Crystal record: Li2RbPS4 (I-42m)

This crystal was derived from Na2TlPS4 (I-42m) by replacing Tl by Rb, then replacing Na by Li.

How was it computed?
We optimised the atoms and lattice with plane-wave r2SCAN in our DFT code, keeping the symmetry. We then ran the hybrid HSE06 (VASP) on the result. For comparison we relaxed it with PBEsol (our DFT code) and r2SCAN+SOC (our DFT code).

Computing times, on virtual CPUs of a shared AMD EPYC server
Method | k-points | One run
r2SCAN (our DFT code) | 5×5×5 | 35 s on 1 CPU
PBEsol (our DFT code) | 5×5×5 | 20 s on 1 CPU
r2SCAN+SOC (our DFT code) | 5×5×5 | 64 s on 1 CPU
HSE06 (VASP) | 3×3×3 | not given
DD-RSH-CAM (our DFT code) | 3×3×3 | 50 s on 1 CPU
One run is the wall time to compute the 8-atom cell from scratch, at fixed geometry with those k-points, plus any analysis of its bands, orbitals and charges, which differs between methods. One run of DD-RSH-CAM (our DFT code) leaves out the run for its permittivity. Semilocal runs correct the energies, forces and stresses of HSE06 (VASP) for a coarse k-mesh, and a single run's time leaves them out.

The formation energy's elemental references include orthorhombic P and the S8 molecule. The HSE06 k-mesh is coarse, which can put its gap about 0.05 eV off.

Where are the atoms?
Tetragonal, I-42m (No. 121), with a = 6.590 Å, c = 8.308 Å
Li 4d (0, 1/2, 1/4)
P 2b (0, 0, 1/2)
S 8i (0.180, 0.180, 0.358)
Rb 2a (0, 0, 0)

Rb has 8 S at 3.21 to 3.41 Å; Li has 4 S at 2.58 Å; P has 4 S at 2.05 Å.

What does the calculation predict?
Property | r2SCAN | HSE06 | PBEsol | r2SCAN+SOC
Band gap (eV) | 2.86 | 3.61 | 2.29 | 2.84
Formation energy (eV/atom) | −1.134 | n/a | −0.992 | −1.134
Volume per atom (Å³) | 22.55 | n/a | 21.85 | 22.55
Mean static permittivity | 7.1 | n/a | 7.5 | n/a
Bulk modulus (GPa) | n/a | n/a | 31 | n/a
Harmonic-mean electron mass (m_e) | 0.639 | 0.607 | 0.601 | 0.639
Harmonic-mean hole mass (m_e) | 2.15 | 2.09 | 1.95 | 1.83
Long-wavelength refractive index | 1.94 | n/a | 2.05 | n/a

In r2SCAN the gap is nearly direct; the valence edge is mainly S p; the conduction edge is mainly S p and P s. The hybrid DD-RSH-CAM in our DFT code disagrees on the band gap, giving 4.65 eV.

What is known of its stability?
At 0 K, r2SCAN finds no imaginary vibration at the zone centre.